Computed properties of Ga7SbAs8 (Pm)

Ga7SbAs8 was built from Ga7AlAs8 (Pm; itself made from GaAs by substitution) by replacing Al by Sb.

We optimised the atoms and lattice with plane-wave r2SCAN in our DFT code, keeping the symmetry. For comparison we relaxed it with PBEsol (our DFT code) and the machine-learned potential MACE-MPA-0.

Computing times, on virtual CPUs of a shared Intel Xeon (Granite Rapids) server
Method | k-points | One run
r2SCAN (our DFT code) | 5×4×5 | 3.4 min on 6 CPUs
r2SCAN (GPAW) | 5×4×5 | not given
PBEsol (our DFT code) | 5×4×5 | 4.4 min on 2 CPUs
MACE-MPA-0 | n/a | under 1 s on 1 CPU
One run is the wall time to compute the 16-atom cell from scratch, at fixed geometry with those k-points, plus any analysis of its bands, orbitals and charges, which differs between methods.

The density of states is a broadened average over interpolated bands, and can be 20% or more from the value at the Fermi level itself.

data_Ga7SbAs8
_symmetry_space_group_name_H-M 'Pm'
_symmetry_Int_Tables_number 6
_cell_length_a 6.646
_cell_length_b 8.117
_cell_length_c 7.116
_cell_angle_alpha 90
_cell_angle_beta 90.6
_cell_angle_gamma 90
loop_
_atom_site_label
_atom_site_fract_x
_atom_site_fract_y
_atom_site_fract_z
Sb1 0.9929 0.5 0.3384
Ga1 0.0006 0.2405 0.8321
Ga2 0.4995 0.243 0.1602
Ga3 0.4962 0.5 0.6773
Ga4 0.0028 0 0.3369
Ga5 0.4985 0 0.6636
As1 0.3713 0.2472 0.8311
As2 0.8682 0.2245 0.1491
As3 0.4167 0.5 0.3314
As4 0.8606 0.5 0.7164
As5 0.3734 0 0.3339
As6 0.8716 0 0.657

At 0 K, MACE-MPA-0 finds no imaginary vibration in a supercell of 32 atoms.

Formation energy (eV/atom): r2SCAN gives −0.294, PBEsol gives −0.176, MACE-MPA-0 gives −0.257
Volume per atom (Å³): r2SCAN gives 23.99, PBEsol gives 23.80, MACE-MPA-0 gives 24.55
Bulk modulus (GPa): MACE-MPA-0 gives 51
Density of states within 0.4 eV of E_F (states/eV per atom): r2SCAN gives 0.15, PBEsol gives 0.19

It has no band gap in r2SCAN. Local-orbital rev-vdW-DF2 in the program CP2K has no result, as it failed a test of convergence.